Relaxed structures: Pb3Sn2Se4Te

Films of Pb3Sn2Se4Te with (11-20) faces were cut to different thicknesses. Each has the bulk's composition, and bare surfaces. The in-plane lattice was held at the bulk's, and all atoms relaxed.

Pb3Sn2Se4Te (R3m), relaxed in HSE06:
{"group": "R3m", "cell": {"a": 4.364, "c": 53.888}, "sites": [["Pb", "3a", 0, 0, 0.402], ["Pb", "3a", 0, 0, 0.8015], ["Pb", "3a", 0, 0, 0.9941], ["Se", "3a", 0, 0, 0.1043], ["Se", "3a", 0, 0, 0.2968], ["Se", "3a", 0, 0, 0.5043], ["Se", "3a", 0, 0, 0.9007], ["Sn", "3a", 0, 0, 0.1998], ["Sn", "3a", 0, 0, 0.5962], ["Te", "3a", 0, 0, 0.7003]]}

Pb3Sn2Se4Te (R3m), relaxed in PBEsol:
{"group": "R3m", "cell": {"a": 4.317, "c": 52.923}, "sites": [["Pb", "3a", 0, 0, 0.005], ["Pb", "3a", 0, 0, 0.1971], ["Pb", "3a", 0, 0, 0.5967], ["Se", "3a", 0, 0, 0.1006], ["Se", "3a", 0, 0, 0.4967], ["Se", "3a", 0, 0, 0.7047], ["Se", "3a", 0, 0, 0.8967], ["Sn", "3a", 0, 0, 0.4029], ["Sn", "3a", 0, 0, 0.7991], ["Te", "3a", 0, 0, 0.3007]]}

The (11-20) surface of Pb3Sn2Se4Te (R3m), 4.3 Å film, relaxed in HSE06:
20
Lattice="18.1421 0.0189 0 -1.0575 7.4841 0 0 0 15.1587" pbc="T T F"
Te 1.63 1.379 6.485
Pb 7.005 2.316 6.477
Sn 10.124 5.488 6.499
Sn 14.228 0.905 6.553
Pb 2.737 6.587 6.594
Pb 17.373 3.807 6.654
Se 15.315 5.894 6.799
Se 12.316 2.987 6.885
Se 5.008 4.379 6.918
Se 9.289 0.041 6.964
Se 5.536 0.637 8.24
Se 8.76 3.783 8.195
Se 11.787 6.729 8.274
Se 15.843 2.152 8.359
Pb 17.902 0.065 8.505
Pb 3.265 2.845 8.565
Sn 13.699 4.647 8.606
Sn 10.653 1.746 8.66
Te 1.101 5.121 8.674
Pb 6.476 6.058 8.682

The (11-20) surface of Pb3Sn2Se4Te (R3m), 4.3 Å film, relaxed in PBEsol:
20
Lattice="17.8164 0.0001 0 -1.0462 7.4041 0 0 0 15.1587" pbc="T T F"
Te 1.525 1.438 6.387
Pb 6.942 2.203 6.549
Sn 14.037 0.775 6.582
Sn 10.022 5.257 6.554
Pb 17.108 3.759 6.694
Pb 2.717 6.527 6.7
Se 12.027 3.006 6.815
Se 4.869 4.395 6.782
Se 14.96 5.916 6.754
Se 9.074 0.042 6.862
Se 8.551 3.744 8.297
Se 11.504 6.708 8.343
Se 5.392 0.693 8.377
Se 15.483 2.214 8.405
Pb 17.631 0.057 8.464
Pb 3.24 2.825 8.459
Sn 10.545 1.555 8.604
Sn 13.514 4.477 8.577
Pb 6.419 5.905 8.61
Te 1.002 5.141 8.772

The (11-20) surface of Pb3Sn2Se4Te (R3m), 4.3 Å film, relaxed in r2SCAN:
20
Lattice="18.1662 0.019 0 -1.0588 7.4937 0 0 0 15.1587" pbc="T T F"
Sn 14.242 0.925 6.533
Te 1.64 1.371 6.486
Pb 7.008 2.324 6.455
Sn 10.124 5.511 6.478
Pb 17.395 3.818 6.643
Pb 2.738 6.581 6.575
Se 15.341 5.894 6.812
Se 12.338 2.988 6.909
Se 5.021 4.374 6.942
Se 9.303 0.04 6.982
Se 5.551 0.627 8.217
Se 8.773 3.787 8.177
Se 11.808 6.735 8.249
Se 15.87 2.148 8.346
Pb 17.924 0.071 8.516
Pb 3.267 2.834 8.584
Sn 13.712 4.672 8.626
Sn 10.653 1.764 8.68
Te 1.111 5.117 8.673
Pb 6.479 6.071 8.704

The (11-20) surface of Pb3Sn2Se4Te (R3m), 6.5 Å film, relaxed in HSE06:
30
Lattice="18.1421 0.0189 0 -1.0575 7.4841 0 0 0 17.3175" pbc="T T F"
Te 1.735 1.383 6.359
Pb 17.171 3.845 6.513
Sn 14.131 0.981 6.628
Pb 6.907 2.46 6.644
Se 5.082 4.348 6.581
Pb 2.643 6.845 6.598
Se 8.313 7.369 6.61
Se 12.398 2.808 6.658
Sn 10.013 5.52 6.655
Se 15.436 5.822 6.651
Se 5.465 0.709 8.659
Sn 10.78 1.504 8.659
Se 15.846 2.229 8.659
Pb 3.34 2.94 8.659
Se 8.715 3.782 8.659
Sn 13.85 4.529 8.659
Te 1.001 5.098 8.659
Pb 6.506 5.966 8.659
Se 11.763 6.799 8.659
Pb 16.973 7.484 8.659
Sn 14.131 0.981 10.689
Pb 6.907 2.46 10.674
Se 12.398 2.808 10.66
Se 5.082 4.348 10.737
Sn 10.013 5.52 10.662
Se 15.436 5.822 10.666
Pb 2.643 6.845 10.72
Se 8.313 7.369 10.707
Pb 17.171 3.845 10.805
Te 1.735 1.383 10.958

The (11-20) surface of Pb3Sn2Se4Te (R3m), 6.5 Å film, relaxed in PBEsol:
30
Lattice="17.8164 0.0001 0 -1.0462 7.4041 0 0 0 17.3175" pbc="T T F"
Te 1.679 1.38 6.385
Pb 16.848 3.756 6.478
Sn 13.936 0.958 6.625
Se 4.968 4.312 6.593
Pb 2.59 6.721 6.64
Se 8.158 7.303 6.635
Pb 6.805 2.401 6.672
Se 12.161 2.791 6.687
Sn 9.879 5.432 6.679
Se 15.107 5.763 6.657
Se 5.365 0.688 8.659
Sn 10.579 1.475 8.659
Se 15.567 2.209 8.659
Pb 3.258 2.916 8.659
Se 8.589 3.727 8.659
Sn 13.565 4.475 8.659
Te 0.919 5.012 8.659
Pb 6.387 5.902 8.659
Se 11.584 6.733 8.659
Pb 16.636 7.401 8.659
Pb 6.805 2.401 10.646
Se 12.161 2.791 10.631
Sn 9.879 5.432 10.639
Sn 13.936 0.958 10.693
Se 4.968 4.312 10.725
Se 15.107 5.763 10.66
Pb 2.59 6.721 10.678
Se 8.158 7.303 10.682
Pb 16.848 3.756 10.839
Te 1.679 1.38 10.933

The (11-20) surface of Pb3Sn2Se4Te (R3m), 6.5 Å film, relaxed in r2SCAN:
30
Lattice="18.1662 0.019 0 -1.0588 7.4937 0 0 0 17.3175" pbc="T T F"
Te 1.74 1.382 6.353
Pb 17.186 3.834 6.504
Sn 14.151 0.985 6.613
Pb 6.93 2.459 6.643
Se 5.095 4.354 6.582
Sn 10.034 5.533 6.645
Pb 2.652 6.842 6.598
Se 8.327 7.388 6.616
Se 12.409 2.815 6.665
Se 15.447 5.822 6.653
Se 5.48 0.71 8.659
Sn 10.788 1.518 8.659
Se 15.856 2.221 8.659
Pb 3.341 2.95 8.659
Se 8.745 3.793 8.659
Sn 13.852 4.55 8.659
Te 0.993 5.095 8.659
Pb 6.51 5.983 8.659
Se 11.784 6.813 8.659
Pb 16.981 7.498 8.659
Sn 14.151 0.985 10.704
Pb 6.93 2.459 10.674
Se 12.409 2.815 10.652
Se 5.095 4.354 10.735
Sn 10.034 5.533 10.672
Se 15.447 5.822 10.664
Pb 2.652 6.842 10.72
Se 8.327 7.388 10.701
Pb 17.186 3.834 10.814
Te 1.74 1.382 10.964

The (11-20) surface of Pb3Sn2Se4Te (R3m), 8.6 Å film, relaxed in HSE06:
40
Lattice="18.1421 0.0189 0 -1.0575 7.4841 0 0 0 19.4762" pbc="T T F"
Te 1.642 1.409 6.248
Pb 6.955 2.328 6.445
Sn 10.056 5.456 6.449
Sn 14.221 0.949 6.493
Pb 17.303 3.825 6.462
Pb 2.773 6.726 6.491
Se 5.034 4.441 6.6
Se 15.298 5.873 6.574
Se 12.306 2.943 6.682
Se 8.228 7.488 6.714
Se 8.723 3.713 8.208
Se 11.783 6.724 8.19
Pb 17.948 0.054 8.313
Se 5.511 0.672 8.325
Se 15.892 2.217 8.324
Pb 3.289 2.904 8.339
Sn 13.745 4.591 8.414
Sn 10.706 1.602 8.471
Te 1.075 5.152 8.464
Pb 6.502 5.983 8.503
Te 1.604 1.41 11.012
Pb 7.031 2.241 10.973
Sn 10.177 5.344 11.006
Sn 14.273 0.849 11.062
Pb 2.76 6.646 11.137
Pb 17.419 3.796 11.164
Se 4.982 4.414 11.151
Se 15.363 5.959 11.152
Se 12.311 2.982 11.286
Se 8.194 7.455 11.269
Se 8.756 3.746 12.762
Se 11.777 6.685 12.794
Se 5.563 0.699 12.876
Se 15.827 2.131 12.902
Pb 17.831 0.083 13.014
Sn 10.585 1.713 13.027
Pb 3.302 2.984 12.985
Sn 13.692 4.691 12.983
Pb 6.426 6.07 13.032
Te 1.113 5.151 13.228

The (11-20) surface of Pb3Sn2Se4Te (R3m), 8.6 Å film, relaxed in PBEsol:
40
Lattice="17.8164 0.0001 0 -1.0462 7.4041 0 0 0 19.4762" pbc="T T F"
Te 1.576 1.434 6.243
Se 4.918 4.419 6.535
Pb 6.872 2.251 6.62
Pb 17.015 3.74 6.583
Sn 9.931 5.297 6.647
Se 14.968 5.839 6.569
Pb 2.757 6.657 6.611
Sn 14 0.855 6.677
Se 12.055 2.927 6.694
Se 8.057 7.403 6.664
Pb 17.632 0.026 8.329
Pb 3.251 2.909 8.33
Se 8.534 3.684 8.447
Se 5.37 0.691 8.518
Sn 10.528 1.508 8.497
Se 15.579 2.22 8.517
Sn 13.524 4.479 8.465
Pb 6.395 5.908 8.49
Se 11.532 6.661 8.454
Te 1.026 5.137 8.587
Te 1.549 1.435 10.889
Sn 14.047 0.777 11.012
Pb 6.918 2.206 10.986
Se 12.055 2.959 11.023
Se 4.847 4.393 10.959
Sn 10.005 5.21 10.979
Se 15.056 5.922 10.959
Se 8.011 7.386 11.029
Pb 17.109 3.728 11.148
Pb 2.728 6.611 11.146
Sn 10.454 1.595 12.829
Se 8.58 3.701 12.812
Sn 13.476 4.557 12.8
Se 11.532 6.629 12.783
Pb 17.539 0.038 12.893
Se 5.442 0.717 12.941
Se 15.491 2.137 12.907
Pb 3.28 2.955 12.865
Pb 6.349 5.953 12.856
Te 1.052 5.136 13.233

The (11-20) surface of Pb3Sn2Se4Te (R3m), 8.6 Å film, relaxed in r2SCAN:
40
Lattice="18.1662 0.019 0 -1.0588 7.4937 0 0 0 19.4762" pbc="T T F"
Te 1.649 1.403 6.254
Pb 6.949 2.323 6.425
Pb 17.326 3.829 6.444
Sn 10.052 5.473 6.409
Sn 14.251 0.972 6.462
Pb 2.782 6.728 6.474
Se 5.056 4.444 6.631
Se 15.316 5.873 6.593
Se 12.322 2.945 6.699
Se 8.239 7.501 6.75
Se 11.804 6.734 8.134
Se 8.739 3.708 8.174
Pb 17.964 0.055 8.332
Se 5.522 0.659 8.323
Se 15.919 2.222 8.314
Pb 3.295 2.902 8.359
Sn 13.744 4.614 8.43
Sn 10.717 1.621 8.493
Te 1.081 5.151 8.452
Pb 6.514 5.989 8.546
Pb 7.043 2.242 10.931
Sn 14.274 0.867 11.046
Te 1.611 1.404 11.024
Sn 10.187 5.368 10.983
Pb 17.435 3.801 11.145
Pb 2.765 6.649 11.117
Se 4.992 4.406 11.153
Se 15.39 5.969 11.163
Se 12.334 2.988 11.342
Se 8.209 7.455 11.302
Se 8.769 3.754 12.726
Se 5.585 0.698 12.846
Se 11.792 6.692 12.777
Se 15.845 2.126 12.883
Pb 17.855 0.083 13.032
Pb 3.312 2.981 13.002
Sn 13.721 4.718 13.014
Sn 10.581 1.726 13.067
Pb 6.42 6.069 13.052
Te 1.119 5.15 13.222
